Computed properties of AgH2N (P-421m)

This crystal was modelled from LiH2N (P-421m) by replacing Li by Ag.

Our DFT code relaxed the cell in r2SCAN+D3(BJ), with our DFT code's soft PAW datasets, plane waves to 500 eV, Gaussian smearing of 0.1 eV. A copy was also relaxed with the hybrid HSE06+D3(BJ) (VASP) and rVV10 (our DFT code).

Computing times, on virtual CPUs of a shared AMD EPYC server
Method | k-points | One run
r2SCAN+D3(BJ) (our DFT code) | 7×7×6 | 25 s on 1 CPU
r2SCAN+D3(BJ) (VASP) | 7×7×6 | not given
rVV10 (our DFT code) | 7×7×6 | 22 s on 1 CPU
MVS (VASP) | 7×7×6 | not given
r2SCAN+rVV10 (VASP) | 7×7×6 | not given
HSEsol (VASP) | 4×4×3 | not given
HSE06+D3(BJ) (VASP) | 4×4×4 | not given
RPA@r2SCAN (VASP) | n/a | not given
One run is the wall time to compute the 8-atom cell from scratch, at fixed geometry with those k-points, plus any analysis of its bands, orbitals and charges, which differs between methods. Semilocal runs correct the energies, forces and stresses of HSE06+D3(BJ) (VASP) for a coarse k-mesh, and a single run's time leaves them out. The RPA's time for a cell covers about twenty starts of its program, on the primitive cell and several k-meshes, which count as one run.

A machine-learned potential finds that this structure, once disturbed, distorts and gains at least 171 meV per atom. HSE06+D3(BJ) (VASP): In tests on layered crystals, this functional made a layer's own lattice about 1% too small, and put the layers about 3% too close. The HSE06+D3(BJ) k-mesh is coarse, which can put its gap about 0.05 eV off.

Property | r2SCAN+D3(BJ) | HSE06+D3(BJ) | rVV10
Band gap (eV) | 0.32 | 1.35 | 0.00
Formation energy (eV/atom) | 0.182 | 0.193 | 0.203
Volume per atom (Å³) | 9.10 | 8.90 | 9.73
Harmonic-mean electron mass (m_e) | 0.171 | 0.294 | n/a
Harmonic-mean hole mass (m_e) | n/a | 1.92 | n/a

In r2SCAN+D3(BJ) the gap is nearly direct; the valence edge is mainly N p and Ag d; the conduction edge is mainly Ag s and N s. Local-orbital LDA in the program SIESTA disagrees on the formation energy, giving −0.065 eV/atom. LDA in the program Quantum ESPRESSO disagrees on the formation energy, giving 0.056 eV/atom. The cohesive energies that follow leave out zero-point motion and spin-orbit coupling. Auxiliary-field quantum Monte Carlo (AFQMC, in our DFT code with VASP) gives a cohesive energy of 2.87 ± 0.07 eV/atom at the r2SCAN+D3(BJ) geometry, while PBEsol gives 3.09, r2SCAN gives 2.87, Hartree-Fock gives 1.46 and the RPA on Hartree-Fock's orbitals gives 2.51.

At 0 K, r2SCAN+D3(BJ) finds it unstable, with imaginary vibration at the zone centre (down to 166i cm⁻¹). In r2SCAN+D3(BJ) it is unstable against its elements. The RPA's numerical error is about 5 meV per atom in a crystal with a clear gap and 15 in one without, or at times three times that, so it doesn't resolve smaller differences. In RPA@r2SCAN (VASP), at the r2SCAN+D3(BJ) geometry, this crystal's formation energy from the elements is 0.293 eV/atom.

data_AgH2N
_symmetry_space_group_name_H-M 'P-421m'
_symmetry_Int_Tables_number 113
_cell_length_a 4.009
_cell_length_b 4.009
_cell_length_c 4.529
_cell_angle_alpha 90
_cell_angle_beta 90
_cell_angle_gamma 90
loop_
_atom_site_label
_atom_site_fract_x
_atom_site_fract_y
_atom_site_fract_z
H1 0.3583 0.1417 0.5394
Ag1 0 0 0
N1 0 0.5 0.3205